Tetragonal Hf2CrAg from first principles

Hf2CrAg was modelled from Zr2MoAg (P4/mmm) by replacing Mo by Cr, then replacing Zr by Hf.

How was it computed?
Structure relaxed by r2SCAN in the program VASP. Also run on that structure: RPA@r2SCAN (VASP). Relaxed separately: PBEsol (VASP).

Computing times, on virtual CPUs of a shared Intel Xeon server
Method | k-points | One run
r2SCAN (VASP) | 11×11×5 | not given
PBEsol (VASP) | 11×11×5 | not given
revTPSS (VASP) | 11×11×5 | not given
RPA@r2SCAN (VASP) | n/a | not given
PBEsol+DMFT (w2dynamics) | 16×16×8 | 7 min on 8 CPUs
One run is the wall time to compute the 4-atom cell from scratch, at fixed geometry with those k-points, plus any analysis of its bands, orbitals and charges, which differs between methods. The RPA's time for a cell covers about twenty starts of its program, on the primitive cell and several k-meshes, which count as one run. DMFT's k-points and times are for primitive cells, which can have fewer atoms, and one run covers its bands and all the iterations of its loop.

The properties listed below are for a state with no moment on Cr. The RPA's numerical error is about 5 meV per atom in a crystal with a clear gap and 15 in one without, or at times three times that, so it doesn't resolve smaller differences. Its formation energies count from magnetic elements whose own energies can be 0.1 to 0.2 eV per atom off. The density of states is a broadened average over interpolated bands, and can be 20% or more from the value at the Fermi level itself.

Where are the atoms?
data_Hf2CrAg
_symmetry_space_group_name_H-M 'P4/mmm'
_symmetry_Int_Tables_number 123
_cell_length_a 3.204
_cell_length_b 3.204
_cell_length_c 6.975
_cell_angle_alpha 90
_cell_angle_beta 90
_cell_angle_gamma 90
loop_
_atom_site_label
_atom_site_fract_x
_atom_site_fract_y
_atom_site_fract_z
Hf1 0 0 0.2177
Cr1 0.5 0.5 0
Ag1 0.5 0.5 0.5

What is known of its stability?
At 0 K, PBEsol finds no imaginary vibration at the zone centre. In r2SCAN it is unstable against its elements.

What does the calculation predict?
Property | r2SCAN | PBEsol | RPA@r2SCAN
Formation energy (eV/atom) | 0.086 | −0.004 | 0.036
Volume per atom (Å³) | 17.90 | 17.47 | n/a
Bulk modulus (GPa) | 133 | 137 | n/a
Density of states at E_F (states/eV per atom) | 0.86 | 0.92 | n/a
Shear modulus (GPa) | 40 | 40 | n/a
Debye temperature from elasticity (K) | 233 | 234 | n/a

It has no band gap in r2SCAN, and the states at the Fermi level are mainly Cr d and Hf d. Dynamical mean-field theory (PBEsol+DMFT in w2dynamics; U = 4.5 eV and J = 0.7 eV on Cr d) describes the paramagnet at 600 K. Such results depend on U and J. The paramagnet is a Fermi liquid. It has a mass enhancement of 1.2 and no large unscreened d moment.